Relaxed structures: NiO

Films of NiO with (001) faces were cut to different thicknesses. Each has the bulk's composition, and bare surfaces. The in-plane lattice was held at the bulk's, and all atoms relaxed.

The (001) surface of NiO (Fm-3m), 6.1 Å film, relaxed in PBEsol (GPAW) (doubtful):
6
Lattice="2.8971 0 0 0 2.8971 0 0 0 17.0942" pbc="T T F"
Ni 1.449 1.449 6.468
O 0 0 6.599
Ni 0 0 8.547
O 1.449 1.449 8.547
O 0 0 10.496
Ni 1.449 1.449 10.626

The (001) surface of NiO (Fm-3m), 8.2 Å film, relaxed in PBEsol (GPAW) (doubtful):
8
Lattice="2.8971 0 0 0 2.8971 0 0 0 19.1413" pbc="T T F"
Ni 1.449 1.449 6.359
O 0 0 6.557
Ni 0 0 8.495
O 1.449 1.449 8.7
O 0 0 10.441
Ni 1.449 1.449 10.646
O 1.449 1.449 12.584
Ni 0 0 12.783

The (001) surface of NiO (Fm-3m), 10.2 Å film, relaxed in PBEsol (GPAW) (doubtful):
10
Lattice="2.8971 0 0 0 2.8971 0 0 0 21.1884" pbc="T T F"
Ni 1.449 1.449 6.34
O 0 0 6.52
Ni 0 0 8.481
O 1.449 1.449 8.69
O 0 0 10.594
Ni 1.449 1.449 10.594
O 1.449 1.449 12.498
Ni 0 0 12.708
O 0 0 14.668
Ni 1.449 1.449 14.849

The (001) surface of NiO (Fm-3m), 12.3 Å film, relaxed in PBEsol (GPAW) (doubtful):
12
Lattice="2.8971 0 0 0 2.8971 0 0 0 23.2355" pbc="T T F"
Ni 1.449 1.449 6.392
O 0 0 6.549
Ni 0 0 8.502
O 1.449 1.449 8.687
O 0 0 10.605
Ni 1.449 1.449 10.611
Ni 0 0 12.624
O 1.449 1.449 12.63
O 0 0 14.549
Ni 1.449 1.449 14.733
O 1.449 1.449 16.687
Ni 0 0 16.844
